Computed properties of LiSbS2 (Pmmm)

The starting structure is that of PtS (P4_2/mmc), with Pt replaced by equal parts of Li and Sb in one ordered arrangement.

Structure relaxed by PBEsol in the program VASP. Relaxed separately: the machine-learned potential PET-OMat-S.

Computing times, on virtual CPUs of a shared server
Method | k-points | One run
PBEsol (VASP) | 11×11×6 | 2.6 min on 1 CPU
revTPSS (VASP) | 11×11×6 | 17 min on 2 CPUs
PET-OMat-S | n/a | under 1 s on 1 CPU
One run is the wall time to compute the 4-atom cell from scratch, at fixed geometry with those k-points, plus any analysis of its bands, orbitals and charges, which differs between methods.

A machine-learned potential finds that this structure, once disturbed, distorts and gains at least 193 meV per atom. The density of states is a broadened average over interpolated bands, and can be 20% or more from the value at the Fermi level itself. The formation energy's elemental references include the S8 molecule. The Fermi velocity is from interpolated bands, which at times puts it 10 to 20% too low.

The crystal is orthorhombic (Pmmm). Its primitive cell in JSON:
{"lattice_angstrom": [[3.4887, 0.0, 0.0], [0.0, 3.6033, 0.0], [0.0, 0.0, 6.9919]], "species": ["Li", "S", "S", "Sb"], "fractional": [[0.5, 0.0, 0.5], [0.0, 0.0, 0.7366], [0.0, 0.0, 0.2634], [0.0, 0.5, 0.0]]}

At 0 K, PBEsol finds it unstable, with imaginary vibration at the zone centre (down to 80i cm⁻¹).

Property | Method and value
Formation energy (eV/atom) | PBEsol gives −0.444, PET-OMat-S gives −0.449
Volume per atom (Å³) | PBEsol gives 21.97, PET-OMat-S gives 22.97
Density of states at E_F (states/eV per atom) | PBEsol gives 0.38
Highest phonon at Γ (cm⁻¹) | PBEsol gives 425, PET-OMat-S gives 360
Mean Fermi velocity (10⁵ m/s) | PBEsol gives 5.2

It has no band gap in PBEsol, and the states at the Fermi level are mainly S p. Local-orbital LDA in the program SIESTA disagrees on the formation energy, giving −0.608 eV/atom.

A sample of this composition has been made, with a cell that fits C2/c (Huber et al., 2014).